Li2NiO2F (C2/m)

The starting structure is Materials Project mp-1272313.

VASP relaxed the atoms and the lattice in PBE+U, with PBE PAW potentials (Li_sv, O, F, Ni_pv), a 520 eV cutoff, Gaussian smearing of 0.05 eV, U = 6.2 eV on Ni d and 9×9×2 k-points along the computed cell's own vectors. r2SCAN was run once at that geometry, with no U, from the same starting spins. The spins are collinear and spin–orbit coupling is left out, so no moment has an orbital part. An atom's moment is the part within a sphere round it, so the atoms' moments needn't add up to the cell's. In a test, such moments on V to Ni lay typically 0.2 to 0.4 μB from measured ordered moments. In a test, a search of spin orders like the one below ended with antiparallel spins for three in four known antiferromagnets, and with parallel ones for seven in eight ferromagnets.

Computing times, on virtual CPUs of a shared server
Method | k-points | Work | Runs | Total CPU time
PBE+U (VASP) | 9×9×2 | 1 cell of 12 atoms, relaxed | 12 | 12 h
r2SCAN (VASP) | 9×9×2 | 1 cell of 12 atoms, fixed geometry | 1 | 54 min
A total includes any relaxation, mostly from another method's geometry, and further runs for band edges, spin states, other properties or references, whose cells and meshes can differ.

The PBE+U formation energy is against the pure elements, each relaxed by the same method but with no U on Ni. It includes the fitted corrections of Wang et al. (2021) that the Materials Project uses: −0.687 eV for each O, −0.462 eV for each F and −2.541 eV for each Ni. In a test on known compounds, such values lay typically 0.05 eV per atom from measured enthalpies, and over 0.18 in one case of ten. It doesn't show whether the crystal is stable against other compounds.

The crystal is monoclinic (C2/m). Its 12-atom cell in POSCAR format:
Li2NiO2F
1.0
2.5631 -1.4067 -0.0001
2.5631 1.4067 -0.0001
-0.5261 0 14.1954
Li O F Ni
4 4 2 2
Direct
0.5 0.5 0
0.5 0.5 0.5
0.8357 0.8357 0.6639
0.1643 0.1643 0.3361
0.4785 0.4785 0.2438
0.5215 0.5215 0.7562
0.8166 0.8166 0.9083
0.1834 0.1834 0.0917
0.829 0.829 0.418
0.171 0.171 0.582
0.8308 0.8308 0.1678
0.1692 0.1692 0.8322

Spin moments in μB, in the same order of atoms:
PBE+U: 0.00 0.00 0.00 0.00 −0.05 −0.05 −0.05 −0.05 0.00 0.00 1.13 1.13
r2SCAN: 0.00 0.00 0.00 0.00 0.06 0.06 0.06 0.06 0.00 0.00 0.86 0.86

Net spin moment of the 12-atom cell: PBE+U gives 2.00 μB, r2SCAN gives 2.00 μB
Formation energy: PBE+U gives −2.076 eV/atom
Volume: PBE+U gives 8.53 Å³ per atom

In PBE+U the state given has parallel spins, and a gap at the computed k-points. Its spins started with sizes of 3 μB on Ni. The crystal was first relaxed from a start with parallel spins, and two other patterns of signs were then tried at that geometry. The first state is the one given. The nearest other had antiparallel spins that cancel, and lay within 1 meV per atom of Ni of it, above or below. So small a difference leaves the true order open. The relaxation kept the symmetry of the atoms and their starting spins. Any distortions of under 0.02 Å were then averaged out.